Relaxed structures: Na6ZnSn2

In Na6ZnSn2, every Sn atom was replaced by Ga, Cd or Sb. Each began in the structure of Na6ZnSn2, and the atoms and the lattice relaxed within its symmetry.

Na6ZnSn2 (C2/m), relaxed in LDA (VASP):
{"group": "C2/m", "cell": {"a": 9.772, "b": 5.333, "c": 9.052, "beta": 97.67}, "sites": [["Na", "4i", 0.0272, 0.5, 0.7171], ["Na", "4i", 0.1725, 0, 0.5972], ["Na", "4i", 0.1985, 0.5, 0.0607], ["Sn", "4i", 0.1465, 0, 0.2532], ["Zn", "2a", 0, 0, 0]]}

Na6ZnGa2 (started in R-3m), relaxed in LDA (VASP):
{"group": "C2/m", "cell": {"a": 8.934, "b": 5.154, "c": 9.896, "beta": 107.44}, "sites": [["Ga", "4i", 0.0852, 0, 0.2524], ["Na", "4i", 0.076, 0.5, 0.7299], ["Na", "4i", 0.1902, 0, 0.5709], ["Na", "4i", 0.197, 0.5, 0.0903], ["Zn", "2a", 0, 0, 0]]}

Na6ZnGa2 (started in R-3m), relaxed in PBE (SIESTA):
{"group": "C2/m", "cell": {"a": 9.283, "b": 5.352, "c": 10.274, "beta": 107.54}, "sites": [["Ga", "4i", 0.0857, 0, 0.2544], ["Na", "4i", 0.0752, 0.5, 0.7275], ["Na", "4i", 0.19, 0, 0.5711], ["Na", "4i", 0.1975, 0.5, 0.0911], ["Zn", "2a", 0, 0, 0]]}

Na6ZnCd2 (C2/m), relaxed in LDA (VASP):
{"group": "C2/m", "cell": {"a": 9.123, "b": 5.233, "c": 10.291, "beta": 106.82}, "sites": [["Cd", "4i", 0.0897, 0, 0.2605], ["Na", "4i", 0.0757, 0.5, 0.7325], ["Na", "4i", 0.1908, 0, 0.5747], ["Na", "4i", 0.1968, 0.5, 0.0878], ["Zn", "2a", 0, 0, 0]]}

Na6ZnCd2 (C2/m), relaxed in PBE (SIESTA):
{"group": "C2/m", "cell": {"a": 9.392, "b": 5.395, "c": 10.681, "beta": 106.77}, "sites": [["Cd", "4i", 0.0901, 0, 0.2621], ["Na", "4i", 0.0753, 0.5, 0.7314], ["Na", "4i", 0.1904, 0, 0.5734], ["Na", "4i", 0.1973, 0.5, 0.0886], ["Zn", "2a", 0, 0, 0]]}

Na6ZnSb2 (C2/m), unstable to distortion according to a learned potential, relaxed in PBEsol (GPAW):
{"group": "C2/m", "cell": {"a": 9.171, "b": 5.309, "c": 10.625, "beta": 106.66}, "sites": [["Na", "4i", 0.0809, 0.5, 0.7397], ["Na", "4i", 0.193, 0, 0.5776], ["Na", "4i", 0.1995, 0.5, 0.0991], ["Sb", "4i", 0.0853, 0, 0.26], ["Zn", "2a", 0, 0, 0]]}

Na6ZnSb2 (C2/m), unstable to distortion according to a learned potential, relaxed in LDA (VASP):
{"group": "C2/m", "cell": {"a": 9.0, "b": 5.2, "c": 10.434, "beta": 106.7}, "sites": [["Na", "4i", 0.0813, 0.5, 0.7422], ["Na", "4i", 0.1932, 0, 0.5791], ["Na", "4i", 0.1992, 0.5, 0.0978], ["Sb", "4i", 0.0869, 0, 0.2629], ["Zn", "2a", 0, 0, 0]]}

Na6ZnGa2 (C2/m), held on the lattice of Na6ZnSn2, relaxed in LDA (VASP):
{"group": "C2/m", "cell": {"a": 9.773, "b": 5.336, "c": 9.039, "beta": 97.59}, "sites": [["Ga", "4i", 0.131, 0, 0.247], ["Na", "4i", 0.0402, 0.5, 0.7165], ["Na", "4i", 0.1796, 0, 0.582], ["Na", "4i", 0.1958, 0.5, 0.0663], ["Zn", "2a", 0, 0, 0]]}
